Relaxed structures: Ta2Ir

A uniaxial stress strained Ta2Ir along [001]. Positive strain is tensile. The atoms and the rest of the lattice relaxed, so that the only stress is the imposed one.

Ta2Ir (I4/mmm), relaxed in WC (GPAW):
{"group": "I4/mmm", "cell": {"a": 2.865, "c": 12.135}, "sites": [["Ir", "2a", 0, 0, 0], ["Ta", "4e", 0, 0, 0.3434]]}

Ta2Ir (I4/mmm), relaxed in MS2 (VASP):
{"group": "I4/mmm", "cell": {"a": 2.857, "c": 12.1}, "sites": [["Ir", "2a", 0, 0, 0], ["Ta", "4e", 0, 0, 0.3436]]}

Ta2Ir (I4/mmm), -2% uniaxial strain along [001], relaxed in r2SCAN (VASP):
{"group": "I4/mmm", "cell": {"a": 2.913, "c": 11.869}, "sites": [["Ir", "2a", 0, 0, 0], ["Ta", "4e", 0, 0, 0.3432]]}

Ta2Ir (I4/mmm), -2% uniaxial strain along [001], relaxed in PBEsol (VASP):
{"group": "I4/mmm", "cell": {"a": 2.884, "c": 11.872}, "sites": [["Ir", "2a", 0, 0, 0], ["Ta", "4e", 0, 0, 0.3432]]}

Ta2Ir (I4/mmm), -2% uniaxial strain along [001], relaxed in MS2 (VASP):
{"group": "I4/mmm", "cell": {"a": 2.881, "c": 11.859}, "sites": [["Ir", "2a", 0, 0, 0], ["Ta", "4e", 0, 0, 0.3433]]}

Ta2Ir (I4/mmm), -1% uniaxial strain along [001], relaxed in r2SCAN (VASP):
{"group": "I4/mmm", "cell": {"a": 2.901, "c": 11.99}, "sites": [["Ir", "2a", 0, 0, 0], ["Ta", "4e", 0, 0, 0.3434]]}

Ta2Ir (I4/mmm), -1% uniaxial strain along [001], relaxed in PBEsol (VASP):
{"group": "I4/mmm", "cell": {"a": 2.872, "c": 11.993}, "sites": [["Ir", "2a", 0, 0, 0], ["Ta", "4e", 0, 0, 0.3433]]}

Ta2Ir (I4/mmm), -1% uniaxial strain along [001], relaxed in MS2 (VASP):
{"group": "I4/mmm", "cell": {"a": 2.868, "c": 11.98}, "sites": [["Ir", "2a", 0, 0, 0], ["Ta", "4e", 0, 0, 0.3435]]}

Ta2Ir (I4/mmm), +1% uniaxial strain along [001], relaxed in r2SCAN (VASP):
{"group": "I4/mmm", "cell": {"a": 2.878, "c": 12.232}, "sites": [["Ir", "2a", 0, 0, 0], ["Ta", "4e", 0, 0, 0.3437]]}

Ta2Ir (I4/mmm), +1% uniaxial strain along [001], relaxed in PBEsol (VASP):
{"group": "I4/mmm", "cell": {"a": 2.85, "c": 12.235}, "sites": [["Ir", "2a", 0, 0, 0], ["Ta", "4e", 0, 0, 0.3437]]}

Ta2Ir (I4/mmm), +1% uniaxial strain along [001], relaxed in MS2 (VASP):
{"group": "I4/mmm", "cell": {"a": 2.846, "c": 12.222}, "sites": [["Ir", "2a", 0, 0, 0], ["Ta", "4e", 0, 0, 0.3438]]}

Ta2Ir (I4/mmm), +2% uniaxial strain along [001], relaxed in r2SCAN (VASP):
{"group": "I4/mmm", "cell": {"a": 2.867, "c": 12.353}, "sites": [["Ir", "2a", 0, 0, 0], ["Ta", "4e", 0, 0, 0.3439]]}

Ta2Ir (I4/mmm), +2% uniaxial strain along [001], relaxed in PBEsol (VASP):
{"group": "I4/mmm", "cell": {"a": 2.84, "c": 12.356}, "sites": [["Ir", "2a", 0, 0, 0], ["Ta", "4e", 0, 0, 0.3438]]}

Ta2Ir (I4/mmm), +2% uniaxial strain along [001], relaxed in WC (GPAW):
{"group": "I4/mmm", "cell": {"a": 2.845, "c": 12.378}, "sites": [["Ir", "2a", 0, 0, 0], ["Ta", "4e", 0, 0, 0.3437]]}

Ta2Ir (I4/mmm), +2% uniaxial strain along [001], relaxed in MS2 (VASP):
{"group": "I4/mmm", "cell": {"a": 2.837, "c": 12.343}, "sites": [["Ir", "2a", 0, 0, 0], ["Ta", "4e", 0, 0, 0.344]]}

Ta2Ir (I4/mmm), +2% uniaxial strain along [001], other dimensions held, relaxed in r2SCAN (VASP):
{"group": "I4/mmm", "cell": {"a": 2.889, "c": 12.353}, "sites": [["Ir", "2a", 0, 0, 0], ["Ta", "4e", 0, 0, 0.3441]]}

Ta2Ir (I4/mmm), +2% uniaxial strain along [001], other dimensions held, relaxed in PBEsol (VASP):
{"group": "I4/mmm", "cell": {"a": 2.86, "c": 12.356}, "sites": [["Ir", "2a", 0, 0, 0], ["Ta", "4e", 0, 0, 0.344]]}

Ta2Ir (I4/mmm), +2% uniaxial strain along [001], other dimensions held, relaxed in MS2 (VASP):
{"group": "I4/mmm", "cell": {"a": 2.857, "c": 12.343}, "sites": [["Ir", "2a", 0, 0, 0], ["Ta", "4e", 0, 0, 0.3442]]}
